Relaxed structures: Ga2B3N3P2

Hydrostatic pressure was applied to Ga2B3N3P2. The atoms and the lattice relaxed at each pressure.

Ga2B3N3P2 (Cm), unstable to distortion according to a learned potential, relaxed in PBE (VASP):
{"group": "Cm", "cell": {"a": 9.888, "b": 3.116, "c": 7.596, "beta": 116.46}, "sites": [["B", "2a", 0.2227, 0, 0.8298], ["B", "2a", 0.4099, 0, 0.6672], ["B", "2a", 0.4997, 0.5, 0.9893], ["Ga", "2a", 0.075, 0.5, 0.3578], ["Ga", "2a", 0.2855, 0.5, 0.1651], ["N", "2a", 0.172, 0, 0.0131], ["N", "2a", 0.402, 0, 0.8686], ["N", "2a", 0.4898, 0.5, 0.1832], ["P", "2a", 0.1109, 0.5, 0.6807], ["P", "2a", 0.3323, 0.5, 0.4953]]}

Ga2B3N3P2 (Cm), at 5 GPa, relaxed in PBE (VASP):
{"group": "Cm", "cell": {"a": 9.798, "b": 3.083, "c": 7.539, "beta": 116.42}, "sites": [["B", "2a", 0.2233, 0, 0.8302], ["B", "2a", 0.4101, 0, 0.6674], ["B", "2a", 0.499, 0.5, 0.9882], ["Ga", "2a", 0.0746, 0.5, 0.3578], ["Ga", "2a", 0.285, 0.5, 0.1656], ["N", "2a", 0.1716, 0, 0.0125], ["N", "2a", 0.4026, 0, 0.8695], ["N", "2a", 0.4896, 0.5, 0.1832], ["P", "2a", 0.1113, 0.5, 0.6803], ["P", "2a", 0.3328, 0.5, 0.4954]]}

Ga2B3N3P2 (Cm), at 10 GPa, relaxed in PBE (VASP):
{"group": "Cm", "cell": {"a": 9.716, "b": 3.054, "c": 7.488, "beta": 116.36}, "sites": [["B", "2a", 0.0016, 0, 0.0128], ["B", "2a", 0.0897, 0.5, 0.3323], ["B", "2a", 0.2762, 0.5, 0.1694], ["Ga", "2a", 0.2155, 0, 0.834], ["Ga", "2a", 0.4257, 0, 0.6422], ["N", "2a", 0.0106, 0, 0.8169], ["N", "2a", 0.0969, 0.5, 0.1297], ["N", "2a", 0.3288, 0.5, 0.9881], ["P", "2a", 0.1667, 0, 0.5045], ["P", "2a", 0.3884, 0, 0.3202]]}

Ga2B3N3P2 (Cm), at 15 GPa, relaxed in PBE (VASP):
{"group": "Cm", "cell": {"a": 9.639, "b": 3.027, "c": 7.442, "beta": 116.29}, "sites": [["B", "2a", 0.2243, 0, 0.8308], ["B", "2a", 0.4105, 0, 0.6679], ["B", "2a", 0.4979, 0.5, 0.9864], ["Ga", "2a", 0.074, 0.5, 0.3578], ["Ga", "2a", 0.284, 0.5, 0.1665], ["N", "2a", 0.1709, 0, 0.0113], ["N", "2a", 0.4035, 0, 0.871], ["N", "2a", 0.4892, 0.5, 0.1831], ["P", "2a", 0.1119, 0.5, 0.6795], ["P", "2a", 0.3338, 0.5, 0.4957]]}
